Relaxed structures: Co2ZrGe2

In Co2ZrGe2, a fraction x of the Zr atoms was replaced by Hf. Every composition used one cell of 10 atoms with 2 of these sites, and the atoms and the lattice relaxed.

Co2ZrGe2 (I4/mmm), relaxed in BEEF-vdW (VASP):
{"group": "I4/mmm", "cell": {"a": 3.826, "c": 10.101}, "sites": [["Co", "4d", 0, 0.5, 0.25], ["Ge", "4e", 0, 0, 0.3788], ["Zr", "2a", 0, 0, 0]]}

Co4HfZrGe4 (Cmmm), relaxed in r2SCAN (our DFT code):
{"group": "Cmmm", "cell": {"a": 5.353, "b": 9.957, "c": 5.353}, "sites": [["Co", "8m", 0.25, 0.25, 0.2494], ["Ge", "4i", 0, 0.3785, 0], ["Ge", "4j", 0, 0.1219, 0.5], ["Hf", "2a", 0, 0, 0], ["Zr", "2c", 0, 0.5, 0.5]]}

Co4HfZrGe4 (Cmmm), relaxed in BEEF-vdW (VASP):
{"group": "Cmmm", "cell": {"a": 5.399, "b": 10.073, "c": 5.4}, "sites": [["Co", "8m", 0.25, 0.25, 0.2494], ["Ge", "4i", 0, 0.3794, 0], ["Ge", "4j", 0, 0.121, 0.5], ["Hf", "2a", 0, 0, 0], ["Zr", "2c", 0, 0.5, 0.5]]}

Co4HfZrGe4 (Cmmm), relaxed in HSE06 (our DFT code):
{"group": "Cmmm", "cell": {"a": 5.347, "b": 9.895, "c": 5.346}, "sites": [["Co", "8m", 0.25, 0.25, 0.2496], ["Ge", "4i", 0, 0.3774, 0], ["Ge", "4j", 0, 0.123, 0.5], ["Hf", "2a", 0, 0, 0], ["Zr", "2c", 0, 0.5, 0.5]]}
